Relaxed structures: CdS

Films of CdS with (110) faces were cut to different thicknesses. Each has the bulk's composition, and bare surfaces. The in-plane lattice was held at the bulk's, and all atoms relaxed.

The (110) surface of CdS (Fm-3m), 5.7 Å film, relaxed in PBEsol (VASP):
6
Lattice="3.8223 0 0 0 5.4056 0 0 0 16.8176" pbc="T T F"
S 1.911 0 6.518
Cd 1.911 2.703 6.613
Cd 0 0 8.409
S 0 2.703 8.409
Cd 1.911 2.703 10.204
S 1.911 0 10.299

The (110) surface of CdS (Fm-3m), 9.5 Å film, relaxed in PBEsol (VASP):
10
Lattice="3.8223 0 0 0 5.4056 0 0 0 20.6352" pbc="T T F"
S 1.911 0 6.495
Cd 1.911 2.703 6.666
Cd 0 0 8.288
S 0 2.703 8.403
S 1.911 0 10.318
Cd 1.911 2.703 10.318
S 0 2.703 12.232
Cd 0 0 12.347
Cd 1.911 2.703 13.969
S 1.911 0 14.14

The (110) surface of CdS (Fm-3m), 13.4 Å film, relaxed in PBEsol (VASP):
14
Lattice="3.8223 0 0 0 5.4056 0 0 0 24.4528" pbc="T T F"
S 1.911 0 6.473
Cd 1.911 2.703 6.681
Cd 0 0 8.244
S 0 2.703 8.406
S 1.911 0 10.304
Cd 1.911 2.703 10.365
Cd 0 0 12.226
S 0 2.703 12.226
S 1.911 0 14.149
Cd 1.911 2.703 14.088
S 0 2.703 16.047
Cd 0 0 16.209
Cd 1.911 2.703 17.772
S 1.911 0 17.98

The (110) surface of CdS (Fm-3m), 17.2 Å film, relaxed in PBEsol (VASP):
18
Lattice="3.8223 0 0 0 5.4056 0 0 0 28.2704" pbc="T T F"
S 1.911 0 6.459
Cd 1.911 2.703 6.682
Cd 0 0 8.225
S 0 2.703 8.403
S 1.911 0 10.291
Cd 1.911 2.703 10.378
Cd 0 0 12.186
S 0 2.703 12.228
S 1.911 0 14.135
Cd 1.911 2.703 14.135
S 0 2.703 16.042
Cd 0 0 16.085
Cd 1.911 2.703 17.892
S 1.911 0 17.98
S 0 2.703 19.867
Cd 0 0 20.045
Cd 1.911 2.703 21.588
S 1.911 0 21.811
